Crystal record: K4Se3S3 (P1)

K4Se3S3 was modelled from K2S3 (Cmc21) by replacing 50% of the S by Se in an ordered pattern.

Method
The DFT code relaxed the cell in PBEsol, with the DFT code's soft PAW datasets, plane waves to 420 eV, Gaussian smearing of 0.02 eV. That geometry also served for the hybrid HSE06+D3(BJ). A copy was also relaxed with the machine-learned potential PET-MAD-S 1.6.

Computing times, on virtual CPUs of a shared Intel Xeon (Granite Rapids) server
Method | k-points | One run
PBEsol | 4×4×3 | 2.2 min on 1 CPU
r2SCAN+D3(BJ) | 4×4×3 | 52 s on 1 CPU
HSE06+D3(BJ) | 2×2×2 | 2.6 min on 2 CPUs
PET-MAD-S 1.6 | n/a | under 1 s on 1 CPU
One run is the wall time to compute the 10-atom cell from scratch, at fixed geometry with those k-points, plus any analysis of its bands, orbitals and charges, which differs between methods.

The formation energy's elemental references include the S8 molecule.

Structure
The crystal is triclinic, P1 (No. 1), with a = 6.375 Å, b = 6.382 Å, c = 7.354 Å, α = 90.6°, β = 90.2°, γ = 109.8°. Its sites are Se (0.592, 0.912, 0.511), (0.403, 0.082, 0.013), (0.087, 0.405, 0.509); S (0.926, 0.608, 0), (0.189, 0.795, 0.836), (0.797, 0.195, 0.335); K (0.597, 0.410, 0.654), (0.412, 0.591, 0.145), (0.092, 0.897, 0.385), (0.906, 0.105, 0.894).

Stability
At 0 K, PBEsol finds no imaginary vibration at the zone centre. Its PBEsol energy of mixing from K2S3 and K2Se3 in the Cmc21 structure is +27 meV/atom.

Properties
Property | Method and value
Band gap (eV) | PBEsol gives 0.85, HSE06+D3(BJ) gives 1.87
Formation energy (eV/atom) | PBEsol gives −0.791, PET-MAD-S 1.6 gives −0.962
Volume per atom (Å³) | PBEsol gives 28.15, PET-MAD-S 1.6 gives 29.67
Bulk modulus (GPa) | PBEsol gives 17, PET-MAD-S 1.6 gives 17
Harmonic-mean electron mass (m_e) | PBEsol gives 0.479

In PBEsol the gap is indirect; the valence edge is mainly S p and Se p; the conduction edge is mainly S p and Se p.